NbWFe2Ga4Ge4 (I-42m)

NbWFe2Ga4Ge4 was built from MoFeGa2Ge2 (P-4m2; itself made from MnAlGe by substitution) by replacing 50% of the Mo by W in an ordered pattern, then replacing Mo by Nb.

Method
The geometry is from LDA (VASP, 500 eV cutoff) under symmetry constraints. Single-point runs followed with r2SCAN (VASP). Values from the machine-learned potential MACE-MPA-0 follow a separate relaxation.

Computing times, on virtual CPUs of a shared server
Method | k-points | One run
LDA (VASP) | 6×6×6 | 3.3 min on 16 CPUs
r2SCAN (VASP) | 6×6×6 | 7.9 min on 8 CPUs
MACE-MPA-0 | n/a | under 1 s on 1 CPU
One run is the wall time to compute the 12-atom cell from scratch, at fixed geometry with those k-points, plus any analysis of its bands, orbitals and charges, which differs between methods.

A machine-learned potential finds that this structure, once disturbed, distorts and gains at least 6 meV per atom. The density of states is a broadened average over interpolated bands, and can be 20% or more from the value at the Fermi level itself. Bulk NbWFe2Ga4Ge4 was computed with parallel spins. At its relaxed geometry under LDA, one antiparallel start ends about 40 meV per magnetic atom lower, so the moment, gap and stability given are not the ground state's.

Structure
The crystal is tetragonal (I-42m). Its primitive cell in extended XYZ format, in Å:
12
Lattice="-3.9288 0 -3.9288 -3.9288 0 3.9288 3.9288 5.9462 0" pbc="T T T"
Fe -1.964 0 1.964
Fe -1.964 0 -1.964
Ga 0 4.157 -1.968
Ga 0 4.157 1.968
Ga -5.897 1.789 0
Ga -1.96 1.789 0
Ge 1.973 4.248 0
Ge -1.973 4.248 0
Ge -3.929 1.698 1.973
Ge -3.929 1.698 -1.973
W 0 0 0
Nb -3.929 0 0

Properties
Property | LDA | MACE-MPA-0 | r2SCAN
Formation energy (eV/atom) | −0.068 | −0.055 | n/a
Spin moment per atom (μB) | 0.26 | n/a | 0.41
Volume per atom (Å³) | 15.30 | 15.88 | n/a
Density of states within 0.4 eV of E_F (states/eV per atom) | 0.67 | n/a | 0.44

It has no band gap in LDA.

Stability
At 0 K, MACE-MPA-0 finds it unstable, with imaginary vibration at the zone centre (down to 40i cm⁻¹).